Crystal record: Hf5Ti3W6 (Pm)

This crystal was derived from Ti4Mo3 (R-3m) by replacing 62.5% of the Ti by Hf in an ordered pattern, then replacing Mo by W.

We optimised the atoms and lattice with plane-wave r2SCAN in our DFT code, keeping the symmetry. We then ran the hybrid HSE06 (our DFT code) on the result. For comparison we relaxed it with PBEsol (our DFT code) and the machine-learned potential PET-OMat-S.

Computing times, on virtual CPUs of a shared Intel Xeon server
Method | k-points | One run
r2SCAN (our DFT code) | 7×5×4 | 2.8 min on 4 CPUs
r2SCAN (VASP) | 7×5×4 | not given
PBEsol (our DFT code) | 7×5×4 | 93 s on 4 CPUs
HSE06 (our DFT code) | 7×5×4 | 3.9 min on 12 CPUs
HSE12s (our DFT code) | 7×5×4 | 4 min on 12 CPUs
PET-OMat-S | n/a | under 1 s on 1 CPU
PBEsol+DMFT (w2dynamics) | 8×6×4 | not given
One run is the wall time to compute the 14-atom cell from scratch, at fixed geometry with those k-points, plus any analysis of its bands, orbitals and charges, which differs between methods. DMFT's k-points and times are for primitive cells, which can have fewer atoms, and one run covers its bands and all the iterations of its loop.

HSE06 tends to make a metal's bands too wide and its moments too large, so a GGA is often nearer to measurement. The density of states is a broadened average over interpolated bands, and can be 20% or more from the value at the Fermi level itself.

Monoclinic, Pm (No. 6), with a = 7.287 Å, b = 4.598 Å, c = 7.982 Å, β = 111.3°
Ti 1a (0.874, 0, 0.293), 1b (0.865, 1/2, 0.786), 1a (0.294, 0, 0.430)
Hf 1a (0.135, 0, 0.704), 1b (0.141, 1/2, 0.221), 1b (0.288, 1/2, 0.931), 1b (0.714, 1/2, 0.070), 1a (0.704, 0, 0.569)
W 1a (0.984, 0, 0.994), 1b (0.981, 1/2, 0.494), 1a (0.443, 0, 0.151), 1b (0.441, 1/2, 0.644), 1a (0.568, 0, 0.857), 1b (0.567, 1/2, 0.355)

At 0 K, PET-OMat-S finds no imaginary vibration in a supercell of 28 atoms. In r2SCAN it is unstable against its elements.

Property | r2SCAN | HSE06 | PBEsol | PET-OMat-S
Formation energy (eV/atom) | 0.121 | n/a | 0.097 | 0.104
Volume per atom (Å³) | 17.80 | n/a | 17.31 | 17.96
Bulk modulus (GPa) | n/a | n/a | n/a | 152
Density of states within 0.4 eV of E_F (states/eV per atom) | 1.16 | 0.86 | 1.30 | n/a

It has no band gap in r2SCAN, and the states at the Fermi level are mainly Hf d, Ti d and W d. It has none in HSE06 or HSE12s either. Dynamical mean-field theory (PBEsol+DMFT in w2dynamics; U = 3.7 eV and J = 0.57 eV on Ti d) describes the paramagnet at 600 K. Such results depend on U and J. The paramagnet is a Fermi liquid. It has a mass enhancement of 1.1 and no large unscreened d moment.